Relaxed structures: Pt4GaSn

One point defect at a time was put into Pt4GaSn: Pt-on-Ga antisite; Sn vacancy; Pt-on-Sn antisite. The perfect cell has 24 atoms. Its lattice was held, and the atoms relaxed.

Pt4GaSn (P4/mmm), relaxed in PBEsol:
{"group": "P4/mmm", "cell": {"a": 3.941, "c": 6.838}, "sites": [["Ga", "1a", 0, 0, 0], ["Pt", "4i", 0, 0.5, 0.2311], ["Sn", "1d", 0.5, 0.5, 0.5]]}

A neutral Pt-on-Ga antisite in Pt4GaSn (P4/mmm), 24-atom cell, relaxed in r2SCAN:
{"group": "I4/mmm", "cell": {"a": 7.938, "c": 13.656}, "sites": [["Ga", "2b", 0, 0, 0.5], ["Ga", "4c", 0, 0.5, 0], ["Pt", "2a", 0, 0, 0], ["Pt", "16n", 0, 0.2496, 0.3843], ["Pt", "16n", 0, 0.2545, 0.1197], ["Sn", "8f", 0.25, 0.25, 0.25]]}

A neutral Pt-on-Ga antisite in Pt4GaSn (P4/mmm), 24-atom cell, relaxed in PBEsol:
{"group": "I4/mmm", "cell": {"a": 7.883, "c": 13.676}, "sites": [["Ga", "2b", 0, 0, 0.5], ["Ga", "4c", 0, 0.5, 0], ["Pt", "2a", 0, 0, 0], ["Pt", "16n", 0, 0.2497, 0.3844], ["Pt", "16n", 0, 0.2541, 0.1193], ["Sn", "8f", 0.25, 0.25, 0.25]]}

A neutral Sn vacancy in Pt4GaSn (P4/mmm), 24-atom cell, relaxed in r2SCAN:
{"group": "I4/mmm", "cell": {"a": 7.938, "c": 13.656}, "sites": [["Ga", "8f", 0.25, 0.25, 0.25], ["Pt", "16n", 0, 0.2418, 0.3699], ["Pt", "16n", 0, 0.2509, 0.1341], ["Sn", "2a", 0, 0, 0], ["Sn", "4c", 0, 0.5, 0]]}

A neutral Sn vacancy in Pt4GaSn (P4/mmm), 24-atom cell, relaxed in PBEsol:
{"group": "I4/mmm", "cell": {"a": 7.883, "c": 13.676}, "sites": [["Ga", "8f", 0.25, 0.25, 0.25], ["Pt", "16n", 0, 0.2416, 0.3703], ["Pt", "16n", 0, 0.2511, 0.1343], ["Sn", "2a", 0, 0, 0], ["Sn", "4c", 0, 0.5, 0]]}

A neutral Pt-on-Sn antisite in Pt4GaSn (P4/mmm), 24-atom cell, relaxed in r2SCAN:
{"group": "I4/mmm", "cell": {"a": 7.938, "c": 13.656}, "sites": [["Ga", "8f", 0.25, 0.25, 0.25], ["Pt", "2b", 0, 0, 0.5], ["Pt", "16n", 0, 0.2467, 0.3664], ["Pt", "16n", 0, 0.251, 0.1347], ["Sn", "2a", 0, 0, 0], ["Sn", "4c", 0, 0.5, 0]]}

A neutral Pt-on-Sn antisite in Pt4GaSn (P4/mmm), 24-atom cell, relaxed in PBEsol:
{"group": "I4/mmm", "cell": {"a": 7.883, "c": 13.676}, "sites": [["Ga", "8f", 0.25, 0.25, 0.25], ["Pt", "2b", 0, 0, 0.5], ["Pt", "16n", 0, 0.2464, 0.3668], ["Pt", "16n", 0, 0.2511, 0.1349], ["Sn", "2a", 0, 0, 0], ["Sn", "4c", 0, 0.5, 0]]}
